Relaxed structures: CoNiSi4

One point defect at a time was put into CoNiSi4: H interstitial; C interstitial. The perfect cell has 24 atoms. Its lattice was held, and the atoms relaxed.

A neutral H interstitial in CoNiSi4 (Pmmn), 24-atom cell, relaxed in PBEsol (VASP):
25
Lattice="-3.7666 5.3413 0 -3.7666 -5.3413 0 3.7666 0 7.5448" pbc="T T T"
Si -3.751 -1.337 0.948
Si -3.751 1.337 0.948
Si -3.735 -4.006 0.978
Co -1.862 -2.638 1.018
Co -1.862 2.638 1.018
Si -3.735 4.006 0.978
Si -1.822 -3.983 2.848
Si -1.822 3.983 2.848
Si -1.827 -1.326 2.863
Ni -3.724 0 2.868
Ni 0.079 0 2.885
Si -1.827 1.326 2.863
Si 0.124 -1.387 4.727
Si 0.124 1.387 4.727
Ni -1.779 -2.655 4.762
Si -3.694 -1.318 4.78
Si -3.694 1.318 4.78
Ni -1.779 2.655 4.762
H -1.1 0 5.545
Co -3.742 0 6.637
Co -0.035 0 6.56
Si -1.904 -1.397 6.721
Si 1.911 -1.319 6.671
Si 1.911 1.319 6.671
Si -1.904 1.397 6.721

A neutral C interstitial in CoNiSi4 (Pmmn), 24-atom cell, relaxed in PBEsol (VASP):
{"group": "Fmm2", "cell": {"a": 7.533, "b": 10.683, "c": 15.09}, "sites": [["C", "4a", 0, 0, 0.3656], ["Co", "8c", 0, 0.247, 0.6876], ["Co", "8d", 0.2496, 0, 0.8169], ["Ni", "8c", 0, 0.2428, 0.9422], ["Ni", "8d", 0.249, 0, 0.5664], ["Si", "8c", 0, 0.118, 0.8134], ["Si", "8c", 0, 0.1245, 0.0672], ["Si", "8c", 0, 0.125, 0.5646], ["Si", "8c", 0, 0.1502, 0.312], ["Si", "16e", 0.2461, 0.1236, 0.4418], ["Si", "16e", 0.2495, 0.1256, 0.191]]}
